Crystal record: MoNi15Al4 (P4/mmm)

The starting structure is that of TaNi15Al4 (P4/mmm), with Ta replaced by Mo.

Method
VASP relaxed the atoms and the lattice in PBE, with PBE PAW potentials (Al, Ni_pv, Mo_pv), a 520 eV cutoff, Gaussian smearing of 0.1 eV and 8×8×2 k-points along the computed cell's own vectors. The spins are collinear and spin–orbit coupling is left out, so no moment has an orbital part. An atom's moment is the part within a sphere round it, so the atoms' moments needn't add up to the cell's.

Computing times, on virtual CPUs of a shared Intel Xeon server
Method | k-points | Work | Runs | Total CPU time
PBE (VASP) | 8×8×2 | 1 cell of 20 atoms, relaxed | 2 | 2.8 h
A total includes any relaxation, mostly from another method's geometry, and further runs for band edges, spin states, other properties or references, whose cells and meshes can differ.

The PBE formation energy is against the pure elements, each relaxed by the same method, and has no fitted corrections. In a test on known compounds, such values lay typically 0.05 eV per atom from measured enthalpies, and over 0.18 in one case of ten. It doesn't show whether the crystal is stable against other compounds.

Results
Net spin moment of the 20-atom cell: PBE gives 1.45 μB
Formation energy: PBE gives −0.372 eV/atom
Volume: PBE gives 11.36 Å³ per atom

In PBE the state given has parallel spins, and no gap or one of under 0.1 eV. Its spins started with sizes of 1.5 μB on Ni. The crystal was relaxed from a start with parallel spins. No other order was tried, so the true one is left open. The relaxation kept the symmetry of the atoms and their starting spins. Any distortions of under 0.02 Å were then averaged out.

Structure
The crystal is tetragonal (P4/mmm). Its 20-atom cell in JSON:
{"lattice_angstrom": [[3.5729, 0.0, 0.0], [0.0, 3.5729, 0.0], [0.0, 0.0, 17.7932]], "species": ["Al", "Al", "Al", "Al", "Ni", "Ni", "Ni", "Ni", "Ni", "Ni", "Ni", "Ni", "Ni", "Ni", "Ni", "Ni", "Ni", "Ni", "Ni", "Mo"], "fractional": [[0.0, 0.0, 0.2052], [0.0, 0.0, 0.401], [0.0, 0.0, 0.599], [0.0, 0.0, 0.7948], [0.5, 0.5, 0.0], [0.5, 0.5, 0.2012], [0.5, 0.5, 0.4004], [0.5, 0.5, 0.5996], [0.5, 0.5, 0.7988], [0.5, 0.0, 0.1007], [0.5, 0.0, 0.3018], [0.5, 0.0, 0.5], [0.5, 0.0, 0.6982], [0.5, 0.0, 0.8993], [0.0, 0.5, 0.1007], [0.0, 0.5, 0.3018], [0.0, 0.5, 0.5], [0.0, 0.5, 0.6982], [0.0, 0.5, 0.8993], [0.0, 0.0, 0.0]]}

Spin moments in μB, in the same order of atoms:
PBE: 0.00 −0.01 −0.01 0.00 0.00 0.03 0.24 0.24 0.03 0.00 0.14 0.26 0.14 0.00 0.00 0.14 0.26 0.14 0.00 −0.02